Crystal record: GaAs5Se6Te3 (P3m1)

GaAs5Se6Te3 was modelled from BiSb5Se6Te3 (P3m1; itself made from Sb2Se2Te by substitution) by replacing Sb by As, then replacing Bi by Ga.

Structure relaxed by HSE06+D3 in the program VASP. Relaxed separately: r2SCAN+D3(BJ) (VASP) and the machine-learned potential MACE-MPA-0+D3(BJ).

Computing times, on virtual CPUs of a shared Intel Xeon server
Method | k-points | One run
HSE06+D3 (VASP) | 4×4×1 | 6 min on 16 CPUs
r2SCAN+D3(BJ) (VASP) | 8×8×1 | 4.5 min on 2 CPUs
TPSS (VASP) | 8×8×1 | 39 min on 1 CPU
CAM-B3LYP (VASP) | 4×4×1 | 7.2 min on 12 CPUs
MACE-MPA-0+D3(BJ) | n/a | under 1 s on 1 CPU
One run is the wall time to compute the 15-atom cell from scratch, at fixed geometry with those k-points, plus any analysis of its bands, orbitals and charges, which differs between methods. Semilocal runs correct the energies, forces and stresses of HSE06+D3 (VASP) and CAM-B3LYP (VASP) for a coarse k-mesh, and a single run's time leaves them out.

Spin-orbit coupling is left out of the properties listed below, though the crystal holds Te. HSE06+D3 (VASP): In tests on layered crystals, this functional mostly had a layer's own lattice within 1%, but put the layers 2 to 3% too far apart. The HSE06+D3 k-mesh is coarse, which can put its gap about 0.05 eV off.

The crystal is trigonal (P3m1). Its primitive cell in fractional coordinates:
a, b, c = 3.835, 3.835, 28.45 Å; α, β, γ = 90°, 90°, 120°
Se 0 0 0.2169
Se 0 0 0.7842
Se 0.6667 0.3333 0.5514
Se 0.6667 0.3333 0.1094
Se 0.3333 0.6667 0.8848
Se 0.3333 0.6667 0.4499
As 0 0 0.6006
As 0 0 0.4005
As 0.6667 0.3333 0.9332
As 0.6667 0.3333 0.7349
As 0.3333 0.6667 0.266
Te 0 0 0.9996
Te 0.6667 0.3333 0.3334
Te 0.3333 0.6667 0.6678
Ga 0.3333 0.6667 0.0675

Method | Band gap (eV) | Formation energy (eV/atom) | Volume per atom (Å³)
HSE06+D3 | 0.53 | n/a | 24.16
r2SCAN+D3(BJ) | 0.20 | −0.083 | 24.26
MACE-MPA-0+D3(BJ) | n/a | −0.131 | 23.99

In HSE06+D3 the gap is indirect. CAM-B3LYP typically makes a semiconductor's gap 2.5 eV too wide. The hybrid CAM-B3LYP in the program VASP disagrees on the band gap, giving 2.98 eV.

At 0 K, MACE-MPA-0+D3(BJ) finds a vibration that is very soft or unstable.